Relaxed structures: ZrPtAs2Cl2

In ZrPtAs2Cl2, every As atom was replaced by P or Sb. Each began in the structure of ZrPtAs2Cl2, and the atoms and the lattice relaxed within its symmetry.

ZrPtAs2Cl2 (P2/m), unstable to distortion according to a learned potential, relaxed in PBE (VASP):
{"group": "P2/m", "cell": {"a": 6.205, "b": 3.953, "c": 6.319, "beta": 117.84}, "sites": [["As", "2n", 0.0432, 0.5, 0.7153], ["Cl", "2m", 0.4528, 0, 0.2401], ["Pt", "1e", 0.5, 0.5, 0], ["Zr", "1a", 0, 0, 0]]}

ZrPtAs2Cl2 (P2/m), unstable to distortion according to a learned potential, relaxed in r2SCAN (VASP):
{"group": "P2/m", "cell": {"a": 6.201, "b": 3.951, "c": 6.258, "beta": 118.79}, "sites": [["As", "2n", 0.042, 0.5, 0.7141], ["Cl", "2m", 0.4568, 0, 0.2409], ["Pt", "1e", 0.5, 0.5, 0], ["Zr", "1a", 0, 0, 0]]}

ZrPtSb2Cl2 (P2/m), unstable to distortion according to a learned potential, relaxed in r2SCAN (VASP):
{"group": "P2/m", "cell": {"a": 6.399, "b": 3.967, "c": 6.779, "beta": 115.82}, "sites": [["Cl", "2m", 0.2238, 0, 0.7747], ["Pt", "1e", 0.5, 0.5, 0], ["Sb", "2n", 0.3176, 0.5, 0.2878], ["Zr", "1a", 0, 0, 0]]}

ZrPtSb2Cl2 (P2/m), held on the lattice of ZrPtAs2Cl2, relaxed in PBE (VASP):
{"group": "P2/m", "cell": {"a": 6.205, "b": 3.953, "c": 6.319, "beta": 117.84}, "sites": [["Cl", "2m", 0.4571, 0, 0.2414], ["Pt", "1e", 0.5, 0.5, 0], ["Sb", "2n", 0.0211, 0.5, 0.713], ["Zr", "1a", 0, 0, 0]]}

ZrPtSb2Cl2 (P2/m), held on the lattice of ZrPtAs2Cl2, relaxed in r2SCAN (VASP):
{"group": "P2/m", "cell": {"a": 6.2, "b": 3.951, "c": 6.258, "beta": 118.79}, "sites": [["Cl", "2m", 0.461, 0, 0.2424], ["Pt", "1e", 0.5, 0.5, 0], ["Sb", "2n", 0.0191, 0.5, 0.7122], ["Zr", "1a", 0, 0, 0]]}
